Relaxed structures: Pb3Ge13

Shear strain was applied to Pb3Ge13 between [1-100] and [0001]. The strain is the decrease of the right angle between them, in hundredths of a radian. Only the atoms relaxed in the strained cells.

Pb3Ge13 (P3m1), +0.75% shear strain between [1-100] and [0001], relaxed in PBE:
{"group": "Cm", "cell": {"a": 7.323, "b": 4.228, "c": 28.186, "beta": 90.43}, "sites": [["Ge", "2a", 0.0006, 0, 0.824], ["Ge", "2a", 0.166, 0.5, 0.7078], ["Ge", "2a", 0.1662, 0.5, 0.0514], ["Ge", "2a", 0.1667, 0.5, 0.4522], ["Ge", "2a", 0.1668, 0.5, 0.7962], ["Ge", "2a", 0.1672, 0.5, 0.285], ["Ge", "2a", 0.1672, 0.5, 0.1972], ["Ge", "2a", 0.3322, 0, 0.68], ["Ge", "2a", 0.3333, 0, 0.5909], ["Ge", "2a", 0.3334, 0, 0.0792], ["Ge", "2a", 0.3334, 0, 0.1693], ["Ge", "2a", 0.4995, 0.5, 0.4248], ["Ge", "2a", 0.4999, 0.5, 0.913], ["Pb", "2a", 0.0013, 0, 0.3252], ["Pb", "2a", 0.1658, 0.5, 0.5505], ["Pb", "2a", 0.1673, 0.5, 0.9534]]}

Pb3Ge13 (P3m1), +1.5% shear strain between [1-100] and [0001], relaxed in PBE:
{"group": "Cm", "cell": {"a": 7.324, "b": 4.228, "c": 28.187, "beta": 90.86}, "sites": [["Ge", "2a", 0.0012, 0, 0.824], ["Ge", "2a", 0.1653, 0.5, 0.7078], ["Ge", "2a", 0.1658, 0.5, 0.0514], ["Ge", "2a", 0.1667, 0.5, 0.4522], ["Ge", "2a", 0.1669, 0.5, 0.7962], ["Ge", "2a", 0.1677, 0.5, 0.285], ["Ge", "2a", 0.1678, 0.5, 0.1972], ["Ge", "2a", 0.331, 0, 0.68], ["Ge", "2a", 0.3331, 0, 0.5909], ["Ge", "2a", 0.3334, 0, 0.0791], ["Ge", "2a", 0.3335, 0, 0.1693], ["Ge", "2a", 0.499, 0.5, 0.4248], ["Ge", "2a", 0.4997, 0.5, 0.913], ["Pb", "2a", 0.0027, 0, 0.3252], ["Pb", "2a", 0.1649, 0.5, 0.5505], ["Pb", "2a", 0.1679, 0.5, 0.9534]]}

Pb3Ge13 (P3m1), +2.25% shear strain between [1-100] and [0001], relaxed in PBE:
{"group": "Cm", "cell": {"a": 7.324, "b": 4.228, "c": 28.188, "beta": 91.29}, "sites": [["Ge", "2a", 0.002, 0, 0.824], ["Ge", "2a", 0.1647, 0.5, 0.7078], ["Ge", "2a", 0.1651, 0.5, 0.0513], ["Ge", "2a", 0.1669, 0.5, 0.4522], ["Ge", "2a", 0.1672, 0.5, 0.7962], ["Ge", "2a", 0.1682, 0.5, 0.1972], ["Ge", "2a", 0.1683, 0.5, 0.285], ["Ge", "2a", 0.3299, 0, 0.68], ["Ge", "2a", 0.3328, 0, 0.5909], ["Ge", "2a", 0.3332, 0, 0.0791], ["Ge", "2a", 0.3334, 0, 0.1693], ["Ge", "2a", 0.4986, 0.5, 0.4248], ["Ge", "2a", 0.4997, 0.5, 0.913], ["Pb", "2a", 0.004, 0, 0.3252], ["Pb", "2a", 0.1638, 0.5, 0.5504], ["Pb", "2a", 0.1687, 0.5, 0.9534]]}
